Crystal record: Zr4N5 (I4/m)

The starting structure is a calculated one from the Alexandria database (agm002164121).

Structure relaxed by r2SCAN in our DFT code. Relaxed separately: PBEsol (our DFT code) and the machine-learned potential MACE-MPA-0.

Computing times, on virtual CPUs of a shared AMD EPYC server
Method | k-points | One run
r2SCAN (our DFT code) | 8×8×8 | 50 s on 1 CPU
r2SCAN (VASP) | 8×8×8 | not given
PBEsol (our DFT code) | 8×8×8 | 34 s on 1 CPU
OFR2 (VASP) | 8×8×8 | not given
MS0 (VASP) | 8×8×8 | not given
r2SCAN (our DFT code, second run) | 8×8×8 | 39 s on 1 CPU
HSE06 (our DFT code) | 8×8×8 | 39 s on 8 CPUs
MACE-MPA-0 | n/a | under 1 s on 1 CPU
One run is the wall time to compute the 9-atom cell from scratch, at fixed geometry with those k-points, plus any analysis of its bands, orbitals and charges, which differs between methods.

The density of states is a broadened average over interpolated bands, and can be 20% or more from the value at the Fermi level itself.

data_Zr4N5
_symmetry_space_group_name_H-M 'I4/m'
_symmetry_Int_Tables_number 87
_cell_length_a 7.261
_cell_length_b 7.261
_cell_length_c 4.458
_cell_angle_alpha 90
_cell_angle_beta 90
_cell_angle_gamma 90
loop_
_atom_site_label
_atom_site_fract_x
_atom_site_fract_y
_atom_site_fract_z
N1 0 0 0
N2 0.389 0.1814 0
Zr1 0.1022 0.2891 0

Property | r2SCAN | PBEsol | MACE-MPA-0
Formation energy (eV/atom) | −1.795 | −1.701 | −1.596
Volume per atom (Å³) | 13.06 | 12.77 | 13.23
Bulk modulus (GPa) | n/a | 217 | 182
Density of states at E_F (states/eV per atom) | 0.19 | 0.19 | n/a
Shear modulus (GPa) | n/a | 135 | 110
Debye temperature from elasticity (K) | n/a | 654 | 596
Highest phonon at Γ (cm⁻¹) | n/a | 570 | 525

It has no band gap in r2SCAN, and the states at the Fermi level are mainly Zr d and N p. It has none in HSE06 either.

At 0 K, PBEsol finds no imaginary vibration at the zone centre.